Relaxed structures: Hg2Zn3S4Se

In Hg2Zn3S4Se, every Zn atom was replaced by Be, Mg or Cd. Each began in the structure of Hg2Zn3S4Se, and the atoms and the lattice relaxed within its symmetry.

Hg2Zn3S4Se (R3m), relaxed in PBEsol (VASP):
{"group": "R3m", "cell": {"a": 3.94, "c": 49.555}, "sites": [["Hg", "3a", 0, 0, 0.2656], ["Hg", "3a", 0, 0, 0.5272], ["S", "3a", 0, 0, 0.0823], ["S", "3a", 0, 0, 0.2157], ["S", "3a", 0, 0, 0.4765], ["S", "3a", 0, 0, 0.6876], ["Se", "3a", 0, 0, 0.9579], ["Zn", "3a", 0, 0, 0.0069], ["Zn", "3a", 0, 0, 0.1291], ["Zn", "3a", 0, 0, 0.7346]]}

Hg2Cd3S4Se (R3m), relaxed in PBEsol (VASP):
{"group": "R3m", "cell": {"a": 4.178, "c": 51.147}, "sites": [["Cd", "3a", 0, 0, 0.2654], ["Cd", "3a", 0, 0, 0.8669], ["Cd", "3a", 0, 0, 0.9971], ["Hg", "3a", 0, 0, 0.4681], ["Hg", "3a", 0, 0, 0.7356], ["S", "3a", 0, 0, 0.315], ["S", "3a", 0, 0, 0.5181], ["S", "3a", 0, 0, 0.7851], ["S", "3a", 0, 0, 0.9165], ["Se", "3a", 0, 0, 0.0488]]}

Hg2Cd3S4Se (R3m), held on the lattice of Hg2Zn3S4Se, relaxed in PBEsol (VASP):
{"group": "R3m", "cell": {"a": 3.94, "c": 49.555}, "sites": [["Cd", "3a", 0, 0, 0.0027], ["Cd", "3a", 0, 0, 0.1325], ["Cd", "3a", 0, 0, 0.7343], ["Hg", "3a", 0, 0, 0.2635], ["Hg", "3a", 0, 0, 0.531], ["S", "3a", 0, 0, 0.084], ["S", "3a", 0, 0, 0.2152], ["S", "3a", 0, 0, 0.4821], ["S", "3a", 0, 0, 0.6857], ["Se", "3a", 0, 0, 0.9524]]}
